Computed properties of LaAgOSe (P4/nmm)

The starting structure is a calculated one, made by putting other elements into a structure from the Materials Project or the Crystallography Open Database and relaxing it with the learned potential PET-OMat.

Method
Structure relaxed by r2SCAN in our DFT code. Relaxed separately: the hybrid HSE06 (our DFT code) and PBEsol (our DFT code).

Computing times, on virtual CPUs of a shared AMD EPYC server
Method | k-points | One run
r2SCAN (our DFT code) | 7×7×3 | 32 s on 1 CPU
PBEsol (our DFT code) | 7×7×3 | 22 s on 1 CPU
r2SCAN+D3(BJ)-ATM (our DFT code) | 7×7×3 | 16 s on 1 CPU
DD-RSH-CAM+SOC (our DFT code) | 4×4×2 | 4.5 min on 4 CPUs
HSE06 (our DFT code) | 4×4×2 | 56 s on 1 CPU
One run is the wall time to compute the 8-atom cell from scratch, at fixed geometry with those k-points, plus any analysis of its bands, orbitals and charges, which differs between methods. One run of DD-RSH-CAM+SOC (our DFT code) leaves out the run for its permittivity. Semilocal runs correct the energies, forces and stresses of HSE06 (our DFT code) for a coarse k-mesh, and a single run's time leaves them out.

The HSE06 k-mesh is coarse, which can put its gap about 0.05 eV off.

Structure
The crystal is tetragonal, P4/nmm (No. 129, origin choice 1), with a = 4.129 Å, c = 9.420 Å. Its sites are O 2b (0, 0, 1/2); Se 2c (0, 1/2, 0.196); Ag 2a (0, 0, 0); La 2c (1/2, 0, 0.372). La has 4 O at 2.39 Å.

Properties
Property | r2SCAN | HSE06 | PBEsol
Band gap (eV) | 1.67 | 2.16 | 1.20
Formation energy (eV/atom) | −2.223 | −2.154 | −2.032
Volume per atom (Å³) | 20.07 | 20.07 | 19.16
Mean static permittivity | 21.8 | n/a | n/a
Bulk modulus (GPa) | n/a | 71 | 78
Harmonic-mean electron mass (m_e) | 0.293 | 0.280 | 0.235

In r2SCAN the gap is direct. VdW-DF2 in the program VASP disagrees on the volume per atom, giving 22.22 Å³. PBEsol+D3 in the program GPAW has no result, as it didn't converge within the allowed steps.

Experiment
The measured lattice constant a is 4.125 Å (quoted by Pöttgen et al., 2008), while r2SCAN gives 4.129 Å. The measured lattice constant c is 9.3 Å (quoted by Pöttgen et al., 2008), while r2SCAN gives 9.420 Å. The measured volume per atom is 19.78 Å³ (quoted by Pöttgen et al., 2008), while r2SCAN gives 20.07 Å³.

Stability
At 0 K, r2SCAN finds no imaginary vibration at the zone centre.